Relaxed structures: Sr2V2O7

In Sr2V2O7, one V atom in 6 was replaced by Ti, Nb or Ta. All runs used one cell of 33 atoms, in which the atoms and the lattice relaxed.

Sr2V2O7 (C2/m), relaxed in HSE06:
{"group": "C2/m", "cell": {"a": 7.584, "b": 9.752, "c": 5.01, "beta": 101.58}, "sites": [["O", "2c", 0, 0, 0.5], ["O", "4i", 0.1302, 0.5, 0.2956], ["O", "8j", 0.2379, 0.1413, 0.2317], ["Sr", "4g", 0, 0.3035, 0], ["V", "4i", 0.2167, 0, 0.4141]]}

Sr2V2O7 (C2/m), relaxed in r2SCAN+rVV10:
{"group": "C2/m", "cell": {"a": 7.602, "b": 9.603, "c": 4.963, "beta": 100.94}, "sites": [["O", "2c", 0, 0, 0.5], ["O", "4i", 0.1282, 0.5, 0.2855], ["O", "8j", 0.2436, 0.1445, 0.2362], ["Sr", "4g", 0, 0.2985, 0], ["V", "4i", 0.2202, 0, 0.4204]]}

Ti substituting for V in Sr2V2O7 (C2/m), 1 in 6, spin-polarized, relaxed in HSE06:
33
Lattice="6.6315 0 5.0055 4.8338 -4.8185 -4.9818 4.8338 4.8185 -4.9818" pbc="T T T"
Ti 10.892 0 -7.721
O 9.114 0 -7.222
V 7.374 0 -6.974
O 11.91 0 -6.322
O 6.994 -1.386 -6.1
O 6.994 1.386 -6.1
Sr 8.681 -2.906 -5.022
Sr 8.681 2.906 -5.022
O 6.424 -3.489 -3.922
O 6.424 3.489 -3.922
O 10.247 -1.373 -3.817
O 10.247 1.373 -3.817
O 5.519 0 -3.517
O 13.226 0 -3.451
V 9.878 0 -2.928
O 8.134 0 -2.563
V 6.411 0 -2.108
O 3.115 0 -1.471
O 10.717 0 -1.48
O 9.888 -3.446 -1.179
O 6.084 -1.387 -1.211
O 6.084 1.387 -1.211
O 9.888 3.446 -1.179
Sr 11.428 -1.889 -0.02
Sr 11.428 1.889 -0.02
Sr 7.67 -2.93 0.067
Sr 7.67 2.93 0.067
O 9.246 -1.369 1.205
O 9.246 1.369 1.205
O 4.542 0 1.455
V 8.879 0 2.104
O 7.138 0 2.49
V 5.391 0 2.899

Ti substituting for V in Sr2V2O7 (C2/m), 1 in 6, spin-polarized, relaxed in PBEsol:
33
Lattice="6.5892 0 4.95 4.7944 -4.8212 -4.9154 4.7944 4.8212 -4.9154" pbc="T T T"
Ti 10.846 0 -7.703
O 9.048 0 -7.221
V 7.319 0 -6.917
O 11.832 0 -6.243
O 6.946 -1.396 -6.027
O 6.946 1.396 -6.027
Sr 8.597 -2.892 -4.934
Sr 8.597 2.892 -4.934
O 6.409 -3.384 -3.818
O 10.191 -1.389 -3.771
O 10.191 1.389 -3.771
O 6.409 3.384 -3.818
O 5.439 0 -3.48
O 13.08 0 -3.441
V 9.826 0 -2.876
O 8.076 0 -2.516
V 6.351 0 -2.067
O 3.095 0 -1.411
O 10.67 0 -1.418
O 6.02 -1.393 -1.157
O 6.02 1.393 -1.157
O 9.798 -3.431 -1.13
O 9.798 3.431 -1.13
Sr 11.364 -1.901 0.016
Sr 11.364 1.901 0.016
Sr 7.61 -2.921 0.055
Sr 7.61 2.921 0.055
O 9.188 -1.386 1.191
O 9.188 1.386 1.191
O 4.468 0 1.427
V 8.821 0 2.091
O 7.076 0 2.467
V 5.332 0 2.877

Ti substituting for V in Sr2V2O7 (C2/m), 1 in 6, spin-polarized, relaxed in r2SCAN:
33
Lattice="6.678 0 5.0187 4.8253 -4.7878 -4.9387 4.8253 4.7878 -4.9387" pbc="T T T"
Ti 10.91 0 -7.638
O 9.117 0 -7.144
V 7.361 0 -6.936
O 11.929 0 -6.226
O 6.965 -1.395 -6.062
O 6.965 1.395 -6.062
Sr 8.682 -2.851 -4.958
Sr 8.682 2.851 -4.958
O 6.453 -3.41 -3.832
O 6.453 3.41 -3.832
O 10.296 -1.383 -3.744
O 10.296 1.383 -3.744
O 5.502 0 -3.504
O 13.264 0 -3.415
V 9.911 0 -2.855
O 8.145 0 -2.541
V 6.41 0 -2.092
O 3.106 0 -1.404
O 10.735 0 -1.387
O 6.08 -1.396 -1.187
O 6.08 1.396 -1.187
O 9.884 -3.403 -1.138
O 9.884 3.403 -1.138
Sr 11.465 -1.905 0.044
Sr 11.465 1.905 0.044
Sr 7.698 -2.88 0.101
Sr 7.698 2.88 0.101
O 9.305 -1.38 1.266
O 9.305 1.38 1.266
O 4.558 0 1.435
V 8.926 0 2.166
O 7.167 0 2.516
V 5.403 0 2.894

Ti substituting for V in Sr2V2O7 (C2/m), 1 in 6, spin-polarized, relaxed in r2SCAN+rVV10:
33
Lattice="6.7158 0 5.0517 4.797 -4.6883 -4.8977 4.797 4.6883 -4.8977" pbc="T T T"
Ti 10.88 0 -7.499
O 9.087 0 -6.982
V 7.318 0 -6.892
O 11.921 0 -6.109
O 6.888 -1.393 -6.037
O 6.888 1.393 -6.037
Sr 8.652 -2.746 -4.896
Sr 8.652 2.746 -4.896
O 6.445 -3.328 -3.753
O 6.445 3.328 -3.753
O 10.314 -1.379 -3.646
O 10.314 1.379 -3.646
O 5.478 0 -3.493
O 13.321 0 -3.367
V 9.907 0 -2.764
O 8.127 0 -2.527
V 6.388 0 -2.085
O 3.084 0 -1.341
O 10.699 0 -1.281
O 6.057 -1.395 -1.18
O 6.057 1.395 -1.18
O 9.854 -3.306 -1.111
O 9.854 3.306 -1.111
Sr 11.466 -1.908 0.117
Sr 11.466 1.908 0.117
Sr 7.709 -2.78 0.154
Sr 7.709 2.78 0.154
O 9.35 -1.376 1.359
O 4.586 0 1.416
O 9.35 1.376 1.359
V 8.958 0 2.254
O 7.187 0 2.553
V 5.411 0 2.885

Nb substituting for V in Sr2V2O7 (C2/m), 1 in 6, relaxed in HSE06:
33
Lattice="6.548 0 4.9586 4.8115 -4.9037 -4.9873 4.8115 4.9037 -4.9873" pbc="T T T"
Nb 10.919 0 -7.921
O 9.077 0 -7.455
V 7.345 0 -7.042
O 11.812 0 -6.348
O 7.012 -1.382 -6.154
O 7.012 1.382 -6.154
Sr 8.607 -2.969 -5.037
Sr 8.607 2.969 -5.037
O 6.427 -3.4 -3.905
O 10.147 -1.379 -3.857
O 10.147 1.379 -3.857
O 6.427 3.4 -3.905
O 5.477 0 -3.484
O 13.045 0 -3.518
V 9.808 0 -2.96
O 8.085 0 -2.521
V 6.364 0 -2.07
O 3.046 0 -1.476
O 10.679 0 -1.531
O 9.829 -3.531 -1.168
O 6.031 -1.379 -1.164
O 6.031 1.379 -1.164
O 9.829 3.531 -1.168
Sr 7.589 -2.973 0.034
Sr 11.359 -1.888 -0.043
Sr 11.359 1.888 -0.043
Sr 7.589 2.973 0.034
O 9.146 -1.376 1.147
O 9.146 1.376 1.147
O 4.341 0 1.512
V 8.765 0 2.033
O 7.011 0 2.375
V 5.301 0 2.897

Nb substituting for V in Sr2V2O7 (C2/m), 1 in 6, relaxed in PBEsol:
33
Lattice="6.5031 0 4.9511 4.7689 -4.8682 -4.9667 4.7689 4.8682 -4.9667" pbc="T T T"
Nb 10.87 0 -7.881
O 9.019 0 -7.425
V 7.282 0 -7.021
O 11.742 0 -6.283
O 6.942 -1.394 -6.128
O 6.942 1.394 -6.128
Sr 8.536 -2.934 -5.019
Sr 8.536 2.934 -5.019
O 6.393 -3.345 -3.884
O 6.393 3.345 -3.884
O 10.089 -1.393 -3.838
O 10.089 1.393 -3.838
O 5.402 0 -3.486
O 12.929 0 -3.516
V 9.751 0 -2.936
O 8.024 0 -2.506
V 6.3 0 -2.06
O 10.626 0 -1.493
O 3.017 0 -1.439
O 9.731 -3.484 -1.148
O 5.967 -1.39 -1.146
O 5.967 1.39 -1.146
O 9.731 3.484 -1.148
Sr 7.533 -2.937 0.048
Sr 11.274 -1.885 -0.029
Sr 11.274 1.885 -0.029
Sr 7.533 2.937 0.048
O 9.099 -1.387 1.154
O 9.099 1.387 1.154
O 4.226 0 1.505
V 8.703 0 2.04
O 6.934 0 2.34
V 5.227 0 2.885

Nb substituting for V in Sr2V2O7 (C2/m), 1 in 6, relaxed in r2SCAN:
33
Lattice="6.5748 0 4.9727 4.8036 -4.8825 -4.965 4.8036 4.8825 -4.965" pbc="T T T"
Nb 10.936 0 -7.86
O 9.077 0 -7.405
V 7.331 0 -7.021
O 11.826 0 -6.274
O 6.985 -1.393 -6.132
O 6.985 1.393 -6.132
Sr 8.606 -2.933 -5.01
Sr 8.606 2.933 -5.01
O 6.443 -3.364 -3.867
O 6.443 3.364 -3.867
O 10.176 -1.391 -3.815
O 10.176 1.391 -3.815
O 5.462 0 -3.482
O 13.058 0 -3.498
V 9.83 0 -2.915
O 8.092 0 -2.498
V 6.359 0 -2.059
O 10.7 0 -1.473
O 3.035 0 -1.432
O 9.821 -3.5 -1.142
O 6.021 -1.389 -1.147
O 6.021 1.389 -1.147
O 9.821 3.5 -1.142
Sr 11.378 -1.9 -0.007
Sr 11.378 1.9 -0.007
Sr 7.605 -2.936 0.062
Sr 7.605 2.936 0.062
O 9.191 -1.386 1.186
O 9.191 1.386 1.186
O 4.316 0 1.506
V 8.792 0 2.071
O 7.018 0 2.367
V 5.298 0 2.893

Nb substituting for V in Sr2V2O7 (C2/m), 1 in 6, relaxed in r2SCAN+rVV10:
33
Lattice="6.5853 0 4.9768 4.7793 -4.827 -4.9268 4.7793 4.827 -4.9268" pbc="T T T"
Nb 10.912 0 -7.767
O 9.048 0 -7.328
V 7.293 0 -6.983
O 11.795 0 -6.18
O 6.936 -1.392 -6.099
O 6.936 1.392 -6.099
Sr 8.577 -2.875 -4.963
Sr 8.577 2.875 -4.963
O 6.436 -3.306 -3.808
O 6.436 3.306 -3.808
O 10.167 -1.39 -3.749
O 10.167 1.39 -3.749
O 5.441 0 -3.464
O 13.046 0 -3.46
V 9.816 0 -2.852
O 8.073 0 -2.461
V 6.335 0 -2.043
O 3.002 0 -1.386
O 10.678 0 -1.407
O 9.79 -3.446 -1.117
O 5.994 -1.386 -1.131
O 5.994 1.386 -1.131
O 9.79 3.446 -1.117
Sr 11.364 -1.9 0.036
Sr 11.364 1.9 0.036
Sr 7.598 -2.876 0.093
Sr 7.598 2.876 0.093
O 9.207 -1.385 1.235
O 9.207 1.385 1.235
O 4.294 0 1.502
V 8.793 0 2.111
O 7.009 0 2.354
V 5.287 0 2.88

Ta substituting for V in Sr2V2O7 (C2/m), 1 in 6, relaxed in HSE06:
33
Lattice="6.5414 0 4.9628 4.8095 -4.9069 -4.9952 4.8095 4.9069 -4.9952" pbc="T T T"
Ta 10.915 0 -7.936
O 9.08 0 -7.477
V 7.343 0 -7.055
O 11.811 0 -6.348
O 7.013 -1.38 -6.169
O 7.013 1.38 -6.169
Sr 8.6 -2.973 -5.044
Sr 8.6 2.973 -5.044
O 6.425 -3.392 -3.919
O 10.138 -1.379 -3.865
O 10.138 1.379 -3.865
O 6.425 3.392 -3.919
O 5.475 0 -3.488
O 13.037 0 -3.525
V 9.802 0 -2.966
O 8.081 0 -2.521
V 6.36 0 -2.072
O 3.04 0 -1.481
O 10.677 0 -1.54
O 9.826 -3.535 -1.17
O 6.025 -1.379 -1.167
O 6.025 1.379 -1.167
O 9.826 3.535 -1.17
Sr 7.582 -2.976 0.031
Sr 11.352 -1.887 -0.046
Sr 11.352 1.887 -0.046
Sr 7.582 2.976 0.031
O 9.138 -1.376 1.146
O 9.138 1.376 1.146
O 4.323 0 1.52
V 8.755 0 2.031
O 6.999 0 2.369
V 5.293 0 2.901

Ta substituting for V in Sr2V2O7 (C2/m), 1 in 6, relaxed in PBEsol:
33
Lattice="6.4908 0 4.955 4.7636 -4.8731 -4.9756 4.7636 4.8731 -4.9756" pbc="T T T"
Ta 10.864 0 -7.898
O 9.022 0 -7.448
V 7.28 0 -7.036
O 11.731 0 -6.286
O 6.941 -1.392 -6.144
O 6.941 1.392 -6.144
Sr 8.523 -2.94 -5.028
Sr 8.523 2.94 -5.028
O 6.386 -3.34 -3.897
O 6.386 3.34 -3.897
O 10.072 -1.394 -3.847
O 10.072 1.394 -3.847
O 5.396 0 -3.49
O 12.914 0 -3.525
V 9.739 0 -2.943
O 8.014 0 -2.505
V 6.29 0 -2.062
O 10.618 0 -1.503
O 3.005 0 -1.444
O 9.72 -3.489 -1.151
O 9.72 3.489 -1.151
O 5.957 -1.39 -1.148
O 5.957 1.39 -1.148
Sr 7.519 -2.943 0.045
Sr 11.259 -1.884 -0.033
Sr 11.259 1.884 -0.033
Sr 7.519 2.943 0.045
O 9.083 -1.387 1.151
O 9.083 1.387 1.151
O 4.194 0 1.516
V 8.683 0 2.035
O 6.912 0 2.327
V 5.211 0 2.888

Ta substituting for V in Sr2V2O7 (C2/m), 1 in 6, relaxed in r2SCAN:
33
Lattice="6.5706 0 4.9737 4.803 -4.8848 -4.9692 4.803 4.8848 -4.9692" pbc="T T T"
Ta 10.926 0 -7.868
O 9.081 0 -7.419
V 7.329 0 -7.029
O 11.825 0 -6.279
O 6.987 -1.392 -6.14
O 6.987 1.392 -6.14
Sr 8.601 -2.938 -5.011
Sr 8.601 2.938 -5.011
O 6.44 -3.363 -3.875
O 6.44 3.363 -3.875
O 10.17 -1.39 -3.82
O 10.17 1.39 -3.82
O 5.464 0 -3.486
O 13.053 0 -3.502
V 9.826 0 -2.918
O 8.09 0 -2.494
V 6.356 0 -2.06
O 10.702 0 -1.48
O 3.036 0 -1.437
O 9.819 -3.502 -1.143
O 6.016 -1.389 -1.149
O 6.016 1.389 -1.149
O 9.819 3.502 -1.143
Sr 11.374 -1.9 -0.009
Sr 11.374 1.9 -0.009
Sr 7.6 -2.939 0.056
Sr 7.6 2.939 0.056
O 9.185 -1.386 1.183
O 9.185 1.386 1.183
O 4.313 0 1.509
V 8.787 0 2.068
O 7.014 0 2.368
V 5.295 0 2.896

Ta substituting for V in Sr2V2O7 (C2/m), 1 in 6, relaxed in r2SCAN+rVV10:
33
Lattice="6.58 0 4.9774 4.7786 -4.8311 -4.9318 4.7786 4.8311 -4.9318" pbc="T T T"
Ta 10.902 0 -7.777
O 9.052 0 -7.344
V 7.292 0 -6.991
O 11.793 0 -6.186
O 6.939 -1.391 -6.107
O 6.939 1.391 -6.107
Sr 8.572 -2.882 -4.964
Sr 8.572 2.882 -4.964
O 6.432 -3.307 -3.818
O 10.16 -1.39 -3.756
O 10.16 1.39 -3.756
O 6.432 3.307 -3.818
O 5.443 0 -3.469
O 13.039 0 -3.465
V 9.812 0 -2.857
O 8.071 0 -2.457
V 6.332 0 -2.044
O 3.004 0 -1.392
O 10.681 0 -1.416
O 9.788 -3.45 -1.118
O 5.988 -1.387 -1.134
O 5.988 1.387 -1.134
O 9.788 3.45 -1.118
Sr 11.36 -1.9 0.032
Sr 11.36 1.9 0.032
Sr 7.592 -2.881 0.086
Sr 7.592 2.881 0.086
O 9.199 -1.385 1.23
O 9.199 1.385 1.23
O 4.291 0 1.505
V 8.787 0 2.106
O 7.004 0 2.355
V 5.283 0 2.883
